Crystal record: Ba2SrPbTe4 (P2/m)

Ba2SrPbTe4 was modelled from BaSrTe2 (R-3m) by replacing 50% of the Sr by Ca in an ordered pattern, then replacing Ca by Pb.

VASP relaxed the cell in r2SCAN, with PBE PAW potentials (Sr_sv, Te, Ba_sv_GW, Pb_d), a 520 eV cutoff, Gaussian smearing of 0.02 eV. A copy was also relaxed with the hybrid HSE06 (VASP) and PBEsol (VASP).

Computing times, on virtual CPUs of a shared Intel Xeon server
Method | k-points | One run
r2SCAN (VASP) | 3×6×3 | not given
r2SCAN (GPAW) | 3×6×3 | 7 min on 8 CPUs
PBEsol (VASP) | 3×6×3 | not given
SCAN (VASP) | 3×6×3 | not given
TPSSh (VASP) | 2×3×2 | not given
HSE06 (VASP) | 2×3×2 | not given
One run is the wall time to compute the 8-atom cell from scratch, at fixed geometry with those k-points, plus any analysis of its bands, orbitals and charges, which differs between methods. Semilocal runs correct the energies, forces and stresses of TPSSh (VASP) and HSE06 (VASP) for a coarse k-mesh, and a single run's time leaves them out.

Spin-orbit coupling is left out of the properties listed below, though the crystal holds Pb and Te. The HSE06 k-mesh is coarse, which can put its gap about 0.05 eV off.

The crystal is monoclinic (P2/m). Its primitive cell in JSON:
{"lattice_angstrom": [[7.2709, -4.1979, 0.0034], [2.4205, 4.1924, 0.0], [-2.4208, 1.3977, 7.8966]], "species": ["Pb", "Sr", "Te", "Te", "Te", "Te", "Ba", "Ba"], "fractional": [[0.0, 0.5, 0.5], [0.5, 0.0, 0.5], [0.2427, 0.0, 0.7339], [0.7471, 0.5, 0.7355], [0.7573, 0.0, 0.2661], [0.2529, 0.5, 0.2645], [0.0, 0.0, 0.0], [0.5, 0.5, 0.0]]}

Band gap (eV): r2SCAN gives 2.29, HSE06 gives 2.63, PBEsol gives 1.74
Formation energy (eV/atom): r2SCAN gives −1.679, HSE06 gives −1.611, PBEsol gives −1.405
Volume per atom (Å³): r2SCAN gives 40.12, HSE06 gives 39.78, PBEsol gives 38.28
Bulk modulus (GPa): r2SCAN gives 34, PBEsol gives 36

In r2SCAN the gap is direct; the valence edge is mainly Te p; the conduction edge is mainly Ba d and Sr d.

At 0 K, PBEsol finds no imaginary vibration at the zone centre.